Relaxed structures: MoPAs

Films of MoPAs with (010) faces were cut to different thicknesses. Each has the bulk's composition, and bare surfaces. Indices refer to the conventional cell of the ordered crystal (Cmc21). The in-plane lattice was held at the bulk's, and all atoms relaxed.

MoPAs (Cmc21), relaxed in PBEsol (GPAW):
{"group": "Cmc2_1", "cell": {"a": 3.167, "b": 11.453, "c": 5.119}, "sites": [["As", "4a", 0, 0.2034, 0.2012], ["Mo", "4a", 0, 0.4117, 0.0073], ["P", "4a", 0, 0.0655, 0.8745]]}

The (010) surface of MoPAs (Cmc21), 5.7 Å film, relaxed in r2SCAN (VASP):
6
Lattice="5.1541 0 0 0 3.2041 0 0 0 17.6572" pbc="T T F"
As 1.437 1.602 6.443
Mo 0.034 0 7.936
P 3.255 1.602 7.975
Mo 2.611 0 9.722
P 0.678 1.602 9.683
As 4.014 1.602 11.214

The (010) surface of MoPAs (Cmc21), 5.7 Å film, relaxed in PBEsol (GPAW):
6
Lattice="5.1196 0 0 0 3.1674 0 0 0 17.6572" pbc="T T F"
As 1.414 1.584 6.429
Mo 0.04 0 7.949
P 3.241 1.584 7.965
Mo 2.6 0 9.709
P 0.681 1.584 9.692
As 3.974 1.584 11.228

The (010) surface of MoPAs (Cmc21), 11.5 Å film, relaxed in r2SCAN (VASP):
12
Lattice="5.1541 0 0 0 3.2041 0 0 0 23.3836" pbc="T T F"
As 1.46 1.602 6.441
Mo 0.003 0 7.88
P 3.224 1.602 8.028
P 0.657 1.602 9.592
Mo 2.552 0 9.813
As 4.133 1.602 11.132
As 1.556 0 12.252
Mo 5.129 1.602 13.571
P 3.234 0 13.792
P 0.647 0 15.356
Mo 2.58 1.602 15.504
As 4.037 0 16.943

The (010) surface of MoPAs (Cmc21), 11.5 Å film, relaxed in PBEsol (GPAW):
12
Lattice="5.1196 0 0 0 3.1674 0 0 0 23.3836" pbc="T T F"
As 1.442 1.584 6.453
Mo 0.005 0 7.904
P 3.213 1.584 8.041
P 0.656 1.584 9.613
Mo 2.54 0 9.82
As 4.094 1.584 11.165
As 1.534 0 12.219
Mo 5.099 1.584 13.563
P 3.216 0 13.771
P 0.653 0 15.343
Mo 2.565 1.584 15.48
As 4.002 0 16.931

The (010) surface of MoPAs (Cmc21), 17.2 Å film, relaxed in r2SCAN (VASP):
18
Lattice="5.1541 0 0 0 3.2041 0 0 0 29.1101" pbc="T T F"
As 1.45 1.602 6.427
Mo 5.15 0 7.869
P 3.218 1.602 8.012
P 0.651 1.602 9.582
Mo 2.544 0 9.801
As 4.122 1.602 11.117
As 1.568 0 12.243
Mo 5.126 1.602 13.538
P 3.236 0 13.811
P 0.659 0 15.299
Mo 2.549 1.602 15.573
As 4.145 0 16.867
As 1.545 1.602 17.993
Mo 5.121 0 19.31
P 3.228 1.602 19.528
P 0.641 1.602 21.098
Mo 2.573 0 21.242
As 4.027 1.602 22.683

The (010) surface of MoPAs (Cmc21), 17.2 Å film, relaxed in PBEsol (GPAW):
18
Lattice="5.1196 0 0 0 3.1674 0 0 0 29.1101" pbc="T T F"
As 1.433 1.584 6.452
Mo 5.118 0 7.906
P 3.207 1.584 8.038
P 0.649 1.584 9.616
Mo 2.532 0 9.822
As 4.083 1.584 11.164
As 1.549 0 12.225
Mo 5.096 1.584 13.543
P 3.217 0 13.808
P 0.657 0 15.302
Mo 2.536 1.584 15.567
As 4.108 0 16.885
As 1.523 1.584 17.946
Mo 5.092 0 19.288
P 3.209 1.584 19.494
P 0.647 1.584 21.072
Mo 2.558 0 21.204
As 3.993 1.584 22.658

The (010) surface of MoPAs (Cmc21), 22.9 Å film, relaxed in r2SCAN (VASP):
24
Lattice="5.1541 0 0 0 3.2041 0 0 0 34.8365" pbc="T T F"
As 1.446 1.602 6.422
Mo 5.146 0 7.863
P 3.214 1.602 8.006
P 0.646 1.602 9.575
Mo 2.54 0 9.793
As 4.118 1.602 11.11
As 1.565 0 12.234
Mo 5.123 1.602 13.53
P 3.233 0 13.801
P 0.655 0 15.291
Mo 2.546 1.602 15.562
As 4.136 0 16.853
As 1.559 1.602 17.983
Mo 5.123 0 19.275
P 3.232 1.602 19.545
P 0.656 1.602 21.035
Mo 2.546 0 21.307
As 4.142 1.602 22.602
As 1.541 0 23.727
Mo 5.117 1.602 25.043
P 3.224 0 25.261
P 0.637 0 26.83
Mo 2.569 1.602 26.973
As 4.023 0 28.415

The (010) surface of MoPAs (Cmc21), 22.9 Å film, relaxed in PBEsol (GPAW):
24
Lattice="5.1196 0 0 0 3.1674 0 0 0 34.8365" pbc="T T F"
As 1.43 1.584 6.451
Mo 5.114 0 7.906
P 3.203 1.584 8.037
P 0.646 1.584 9.615
Mo 2.529 0 9.821
As 4.079 1.584 11.163
As 1.545 0 12.223
Mo 5.093 1.584 13.544
P 3.214 0 13.807
P 0.653 0 15.304
Mo 2.533 1.584 15.566
As 4.1 0 16.883
As 1.54 1.584 17.953
Mo 5.092 0 19.27
P 3.213 1.584 19.532
P 0.654 1.584 21.03
Mo 2.533 0 21.293
As 4.105 1.584 22.613
As 1.52 0 23.673
Mo 5.089 1.584 25.016
P 3.205 0 25.221
P 0.643 0 26.799
Mo 2.554 1.584 26.931
As 3.99 0 28.385
